Relaxed structures: Cd3S2Se

Films of Cd3S2Se with (11-20) faces were cut to different thicknesses. Each has the bulk's composition, and bare surfaces. Indices refer to the conventional cell of the ordered crystal (P3m1). On the cubic axes of the simpler crystal in which S and Se aren't told apart, (11-20) is of the type {110}. The in-plane lattice was held at the bulk's, and all atoms relaxed.

The (11-20) surface of Cd3S2Se (P3m1), 4.3 Å film, relaxed in PBE (GPAW):
12
Lattice="10.4157 0 0 0 7.3493 0 0 0 15.1295" pbc="T T F"
Se 7.931 3.852 6.179
S 1.01 1.373 6.401
S 4.463 6.335 6.396
Cd 3.341 1.052 7.228
Cd 10.312 3.468 7.184
Cd 6.795 5.967 7.219
Cd 6.795 2.293 7.911
Cd 3.341 4.726 7.902
Cd 10.312 7.142 7.946
S 4.463 2.661 8.734
S 1.01 5.048 8.729
Se 7.931 0.178 8.95

The (11-20) surface of Cd3S2Se (P3m1), 6.4 Å film, relaxed in PBE (GPAW):
18
Lattice="10.4157 0 0 0 7.3493 0 0 0 17.2589" pbc="T T F"
Se 7.817 3.648 6.251
S 0.942 1.277 6.434
S 4.314 6.169 6.427
Cd 3.361 1.054 6.928
Cd 10.326 3.489 6.91
Cd 6.746 5.931 6.851
Se 7.921 0.133 8.629
Cd 0.2 0.159 8.629
S 4.432 2.61 8.629
Cd 7.031 2.671 8.629
S 0.973 5.028 8.629
Cd 3.567 5.059 8.629
Cd 3.361 1.054 10.331
Cd 10.326 3.489 10.349
Cd 6.746 5.931 10.408
S 0.942 1.277 10.825
S 4.314 6.169 10.832
Se 7.817 3.648 11.008

The (11-20) surface of Cd3S2Se (P3m1), 8.5 Å film, relaxed in PBE (GPAW):
24
Lattice="10.4157 0 0 0 7.3493 0 0 0 19.3884" pbc="T T F"
Se 7.845 3.678 6.169
S 0.936 1.281 6.422
S 4.326 6.181 6.409
Cd 10.291 3.452 7.047
Cd 6.735 5.889 6.961
Cd 3.32 1.009 7.066
Cd 6.942 2.569 8.393
Cd 0.134 0.068 8.485
Cd 3.53 4.984 8.488
Se 7.88 0.09 8.724
S 4.387 2.562 8.723
S 0.961 4.983 8.72
S 0.961 1.308 10.669
Se 7.88 3.764 10.664
S 4.387 6.237 10.665
Cd 3.53 1.31 10.901
Cd 0.134 3.742 10.904
Cd 6.942 6.244 10.995
Cd 3.32 4.684 12.323
Cd 10.291 7.127 12.342
Cd 6.735 2.214 12.427
S 4.326 2.507 12.979
S 0.936 4.956 12.966
Se 7.845 0.003 13.22
